Computed properties of Ti3NbH8 (Pm-3m)

Ti3NbH8 was modelled from TiH2 (Fm-3m) by replacing 25% of the Ti by Nb in an ordered pattern.

Method
We optimised the atoms and lattice with plane-wave PBEsol in Quantum ESPRESSO, keeping the symmetry. For comparison we relaxed it with the machine-learned potential PET-OMAD-S.

Computing times, on virtual CPUs of a shared server
Method | k-points | One run
PBEsol (Quantum ESPRESSO) | 7×7×7 | 53 s on 1 CPU
MS2 (VASP) | 7×7×7 | not given
PET-OMAD-S | n/a | under 1 s on 1 CPU
One run is the wall time to compute the 12-atom cell from scratch, at fixed geometry with those k-points, plus any analysis of its bands, orbitals and charges, which differs between methods.

The thermal expansion is from quasi-harmonic theory to first order, for the perfect crystal. Against 85 measured crystals, PBEsol's mean coefficient was typically 8% off in insulators and 12% in metals, mostly too low, and one time in ten a quarter off or more. The phonons were computed in supercells, with k-meshes of their own and a smearing of 0.3 eV. The learned potential's expansion is only a rough guide: typically 10% off PBEsol's, and at times a third or more. A metal's electrons add a small part, which the learned potential leaves out. The heat capacity is that of harmonic phonons and any free electrons at the static lattice, with the work of expansion. Against 97 measured crystals, PBEsol's heat capacity was typically 1.5% off, and one time in ten 5% or more.

Properties
Formation energy (eV/atom): PBEsol gives −0.546, PET-OMAD-S gives −0.535
Volume per atom (Å³): PBEsol gives 7.16, PET-OMAD-S gives 7.16
Mean linear thermal expansion coefficient at 300 K (10⁻⁶/K): PBEsol gives 4.61, PET-OMAD-S gives 3.18
Heat capacity at constant pressure at 300 K (J/(K·mol of atoms)): PBEsol gives 9.4, PET-OMAD-S gives 9.4

It has no band gap in PBEsol, and the states at the Fermi level are mainly Ti d and Nb d.

Stability
At 0 K, PBEsol finds no imaginary vibration at the zone centre.

Structure
The crystal is cubic (Pm-3m). Its primitive cell in fractional coordinates:
a, b, c = 4.413, 4.413, 4.413 Å; α, β, γ = 90°, 90°, 90°
H 0.7461 0.2539 0.7461
H 0.7461 0.7461 0.2539
H 0.2539 0.2539 0.2539
H 0.2539 0.7461 0.7461
H 0.2539 0.7461 0.2539
H 0.2539 0.2539 0.7461
H 0.7461 0.7461 0.7461
H 0.7461 0.2539 0.2539
Nb 0 0 0
Ti 0 0.5 0.5
Ti 0.5 0 0.5
Ti 0.5 0.5 0